Computed properties of Zr2Co3NiSi4 (C222)

Zr2Co3NiSi4 was built from Hf2Co3NiSi4 (C222; itself made from Co2HfSi2 by substitution) by replacing Hf by Zr.

r2SCAN: meta-GGA DFT (our DFT code), gave the structure
PBEsol: plane-wave DFT (our DFT code), relaxed for itself
SevenNet-l3i5: machine-learned potential, relaxed for itself

Computing times, on virtual CPUs of a shared AMD EPYC server
Method | k-points | One run
r2SCAN (our DFT code) | 7×7×6 | 2.2 min on 2 CPUs
PBEsol (our DFT code) | 7×7×6 | 2.7 min on 1 CPU
r2SCAN (our DFT code, second run) | 7×7×6 | 2 min on 2 CPUs
MS1 (VASP) | 7×7×6 | not given
SevenNet-l3i5 | n/a | under 1 s on 1 CPU
One run is the wall time to compute the 10-atom cell from scratch, at fixed geometry with those k-points, plus any analysis of its bands, orbitals and charges, which differs between methods.

r2SCAN tends to overstate a metal's moments. The spins were started parallel, and another order may lie lower.

The crystal is orthorhombic (C222). Its primitive cell in extended XYZ format, in Å:
10
Lattice="2.6366 -4.8159 0 2.6366 4.8159 0 0 0 5.2707" pbc="T T T"
Si 1.31 -1.234 3.947
Si 3.964 1.234 3.947
Si 3.964 -1.234 1.324
Si 1.31 1.234 1.324
Co 2.637 0 2.635
Co 0 0 2.635
Co 0 0 0
Ni 2.637 0 0
Zr 1.318 2.408 3.943
Zr 1.318 -2.408 1.328

At 0 K, PBEsol finds no imaginary vibration at the zone centre.

Property | Method and value
Formation energy (eV/atom) | r2SCAN gives −0.777, PBEsol gives −0.884, SevenNet-l3i5 gives −0.829
Spin moment per atom (μB) | r2SCAN gives 0.10, PBEsol gives 0.02
Volume per atom (Å³) | r2SCAN gives 13.39, PBEsol gives 13.21, SevenNet-l3i5 gives 13.65
Bulk modulus (GPa) | r2SCAN gives 188, PBEsol gives 196, SevenNet-l3i5 gives 185

It has no band gap in r2SCAN, and the states at the Fermi level are mainly Co d and Zr d. The hybrid HSE06 in our DFT code has no result, as its electronic state failed the program's own checks. The hybrid HISS in our DFT code has no result, as its electronic state failed the program's own checks.